Relaxed structures: VRh3

In VRh3, one Rh atom in 24 was replaced by Si or Cr. All runs used one cell of 32 atoms, in which the atoms and the lattice relaxed.

VRh3 (Pm-3m), relaxed in HSE12:
{"group": "Pm-3m", "cell": {"a": 3.744}, "sites": [["Rh", "3c", 0, 0.5, 0.5], ["V", "1a", 0, 0, 0]]}

Si substituting for Rh in VRh3 (Pm-3m), 1 in 24, relaxed in r2SCAN:
{"group": "P4/mmm", "cell": {"a": 7.579, "c": 7.464}, "sites": [["Rh", "1b", 0, 0, 0.5], ["Rh", "1c", 0.5, 0.5, 0], ["Rh", "1d", 0.5, 0.5, 0.5], ["Rh", "2e", 0, 0.5, 0.5], ["Rh", "2f", 0, 0.5, 0], ["Rh", "8s", 0, 0.2484, 0.2444], ["Rh", "8t", 0.2496, 0.5, 0.2504], ["Si", "1a", 0, 0, 0], ["V", "4j", 0.2559, 0.2559, 0], ["V", "4k", 0.2498, 0.2498, 0.5]]}

Si substituting for Rh in VRh3 (Pm-3m), 1 in 24, relaxed in PBEsol:
{"group": "P4/mmm", "cell": {"a": 7.539, "c": 7.435}, "sites": [["Rh", "1b", 0, 0, 0.5], ["Rh", "1c", 0.5, 0.5, 0], ["Rh", "1d", 0.5, 0.5, 0.5], ["Rh", "2e", 0, 0.5, 0.5], ["Rh", "2f", 0, 0.5, 0], ["Rh", "8s", 0, 0.2487, 0.245], ["Rh", "8t", 0.2496, 0.5, 0.2504], ["Si", "1a", 0, 0, 0], ["V", "4j", 0.2558, 0.2558, 0], ["V", "4k", 0.2498, 0.2498, 0.5]]}

Si substituting for Rh in VRh3 (Pm-3m), 1 in 24, relaxed in r2SCAN+rVV10:
{"group": "P4/mmm", "cell": {"a": 7.557, "c": 7.444}, "sites": [["Rh", "1b", 0, 0, 0.5], ["Rh", "1c", 0.5, 0.5, 0], ["Rh", "1d", 0.5, 0.5, 0.5], ["Rh", "2e", 0, 0.5, 0.5], ["Rh", "2f", 0, 0.5, 0], ["Rh", "8s", 0, 0.2485, 0.2446], ["Rh", "8t", 0.2496, 0.5, 0.2504], ["Si", "1a", 0, 0, 0], ["V", "4j", 0.2558, 0.2558, 0], ["V", "4k", 0.2498, 0.2498, 0.5]]}

Si substituting for Rh in VRh3 (Pm-3m), 1 in 24, relaxed in HSE06:
{"group": "P4/mmm", "cell": {"a": 7.542, "c": 7.414}, "sites": [["Rh", "1b", 0, 0, 0.5], ["Rh", "1c", 0.5, 0.5, 0], ["Rh", "1d", 0.5, 0.5, 0.5], ["Rh", "2e", 0, 0.5, 0.5], ["Rh", "2f", 0, 0.5, 0], ["Rh", "8s", 0, 0.2485, 0.2447], ["Rh", "8t", 0.2496, 0.5, 0.2502], ["Si", "1a", 0, 0, 0], ["V", "4j", 0.2572, 0.2572, 0], ["V", "4k", 0.2497, 0.2497, 0.5]]}

Si substituting for Rh in VRh3 (Pm-3m), 1 in 24, relaxed in HSE12:
{"group": "P4/mmm", "cell": {"a": 7.529, "c": 7.394}, "sites": [["Rh", "1b", 0, 0, 0.5], ["Rh", "1c", 0.5, 0.5, 0], ["Rh", "1d", 0.5, 0.5, 0.5], ["Rh", "2e", 0, 0.5, 0.5], ["Rh", "2f", 0, 0.5, 0], ["Rh", "8s", 0, 0.2484, 0.2448], ["Rh", "8t", 0.2496, 0.5, 0.2502], ["Si", "1a", 0, 0, 0], ["V", "4j", 0.2574, 0.2574, 0], ["V", "4k", 0.2496, 0.2496, 0.5]]}

Cr substituting for Rh in VRh3 (Pm-3m), 1 in 24, spin-polarized, relaxed in r2SCAN:
{"group": "P4/mmm", "cell": {"a": 7.562, "c": 7.517}, "sites": [["Cr", "1a", 0, 0, 0], ["Rh", "1b", 0, 0, 0.5], ["Rh", "1c", 0.5, 0.5, 0], ["Rh", "1d", 0.5, 0.5, 0.5], ["Rh", "2e", 0, 0.5, 0.5], ["Rh", "2f", 0, 0.5, 0], ["Rh", "8s", 0, 0.2492, 0.2467], ["Rh", "8t", 0.2496, 0.5, 0.2511], ["V", "4j", 0.2531, 0.2531, 0], ["V", "4k", 0.2495, 0.2495, 0.5]]}

Cr substituting for Rh in VRh3 (Pm-3m), 1 in 24, spin-polarized, relaxed in PBEsol:
{"group": "P4/mmm", "cell": {"a": 7.509, "c": 7.487}, "sites": [["Cr", "1a", 0, 0, 0], ["Rh", "1b", 0, 0, 0.5], ["Rh", "1c", 0.5, 0.5, 0], ["Rh", "1d", 0.5, 0.5, 0.5], ["Rh", "2e", 0, 0.5, 0.5], ["Rh", "2f", 0, 0.5, 0], ["Rh", "8s", 0, 0.2486, 0.2455], ["Rh", "8t", 0.2496, 0.5, 0.2514], ["V", "4j", 0.2482, 0.2482, 0], ["V", "4k", 0.2508, 0.2508, 0.5]]}

Cr substituting for Rh in VRh3 (Pm-3m), 1 in 24, spin-polarized, relaxed in r2SCAN+rVV10:
{"group": "P4/mmm", "cell": {"a": 7.539, "c": 7.495}, "sites": [["Cr", "1a", 0, 0, 0], ["Rh", "1b", 0, 0, 0.5], ["Rh", "1c", 0.5, 0.5, 0], ["Rh", "1d", 0.5, 0.5, 0.5], ["Rh", "2e", 0, 0.5, 0.5], ["Rh", "2f", 0, 0.5, 0], ["Rh", "8s", 0, 0.2492, 0.2466], ["Rh", "8t", 0.2496, 0.5, 0.2511], ["V", "4j", 0.2528, 0.2528, 0], ["V", "4k", 0.2496, 0.2496, 0.5]]}
